Relaxed structures: C8H2Cl4O4

In C8H2Cl4O4 at 4.5 GPa, every Cl atom was replaced by F or I. Each began in the structure of C8H2Cl4O4, and the atoms and the lattice relaxed at 4.5 GPa within its symmetry.

C8H2F4O4 (C2/m), at 4.5 GPa, relaxed in HSE06+D3 (VASP):
{"group": "C2/m", "cell": {"a": 8.115, "b": 9.395, "c": 4.65, "beta": 90.63}, "sites": [["C", "4i", 0.1247, 0.5, 0.2041], ["C", "4i", 0.2153, 0, 0.6367], ["C", "8j", 0.0614, 0.3735, 0.103], ["F", "8j", 0.124, 0.2517, 0.2022], ["H", "4i", 0.1079, 0, 0.2784], ["O", "4i", 0.0904, 0, 0.7787], ["O", "4i", 0.2228, 0, 0.3596]]}

C8H2F4O4 (C2/m), at 4.5 GPa, relaxed in rVV10 (our DFT code):
{"group": "C2/m", "cell": {"a": 8.14, "b": 9.363, "c": 4.636, "beta": 90.26}, "sites": [["C", "4i", 0.1221, 0.5, 0.79], ["C", "4i", 0.2176, 0, 0.3667], ["C", "8j", 0.0599, 0.3722, 0.8944], ["F", "8j", 0.1228, 0.2482, 0.7938], ["H", "4i", 0.1099, 0, 0.7268], ["O", "4i", 0.0916, 0, 0.2204], ["O", "4i", 0.2261, 0, 0.6487]]}

C8H2F4O4 (C2/m), at 4.5 GPa, relaxed in r2SCAN+D3(BJ) (our DFT code):
{"group": "C2/m", "cell": {"a": 8.117, "b": 9.318, "c": 4.608, "beta": 90.19}, "sites": [["C", "4i", 0.1233, 0.5, 0.2082], ["C", "4i", 0.2165, 0, 0.6338], ["C", "8j", 0.0607, 0.3722, 0.1046], ["F", "8j", 0.1234, 0.2494, 0.2033], ["H", "4i", 0.1094, 0, 0.2745], ["O", "4i", 0.0915, 0, 0.7783], ["O", "4i", 0.2245, 0, 0.3535]]}

C8H2I4O4 (C2/m), at 4.5 GPa, relaxed in HSE06+D3 (VASP):
{"group": "C2/m", "cell": {"a": 7.525, "b": 11.527, "c": 6.315, "beta": 93.98}, "sites": [["C", "4i", 0.1249, 0.5, 0.1725], ["C", "4i", 0.2164, 0, 0.6712], ["C", "8j", 0.0608, 0.3957, 0.0881], ["H", "4i", 0.1248, 0, 0.3855], ["I", "8j", 0.1381, 0.2454, 0.2415], ["O", "4i", 0.0684, 0, 0.74], ["O", "4i", 0.2443, 0, 0.4683]]}

C8H2I4O4 (C2/m), at 4.5 GPa, relaxed in rVV10 (our DFT code):
{"group": "C2/m", "cell": {"a": 7.548, "b": 11.435, "c": 6.356, "beta": 93.25}, "sites": [["C", "4i", 0.1227, 0.5, 0.174], ["C", "4i", 0.2192, 0, 0.6714], ["C", "8j", 0.0596, 0.3943, 0.0883], ["H", "4i", 0.1274, 0, 0.3861], ["I", "8j", 0.1381, 0.2404, 0.2434], ["O", "4i", 0.0698, 0, 0.741], ["O", "4i", 0.2486, 0, 0.4656]]}

C8H2I4O4 (C2/m), at 4.5 GPa, relaxed in r2SCAN+D3(BJ) (our DFT code):
{"group": "C2/m", "cell": {"a": 7.536, "b": 11.422, "c": 6.338, "beta": 93.82}, "sites": [["C", "4i", 0.1234, 0.5, 0.1739], ["C", "4i", 0.2182, 0, 0.6702], ["C", "8j", 0.0601, 0.3947, 0.0884], ["H", "4i", 0.1268, 0, 0.3874], ["I", "8j", 0.1378, 0.2423, 0.2424], ["O", "4i", 0.0704, 0, 0.7384], ["O", "4i", 0.2468, 0, 0.4672]]}
